Relaxed structures: TiPtS2Se2

In TiPtS2Se2, every Ti atom was replaced by V or Hf. Each began in the structure of TiPtS2Se2, and the atoms and the lattice relaxed within its symmetry.

HfPtS2Se2 (C2/m), held on the lattice of TiPtS2Se2, relaxed in PBE+D3(BJ) (VASP):
{"group": "C2/m", "cell": {"a": 12.355, "b": 3.541, "c": 5.922, "beta": 115.45}, "sites": [["Hf", "2a", 0, 0, 0], ["Pt", "2d", 0, 0.5, 0.5], ["S", "4i", 0.1298, 0.5, 0.9428], ["Se", "4i", 0.1441, 0, 0.4856]]}
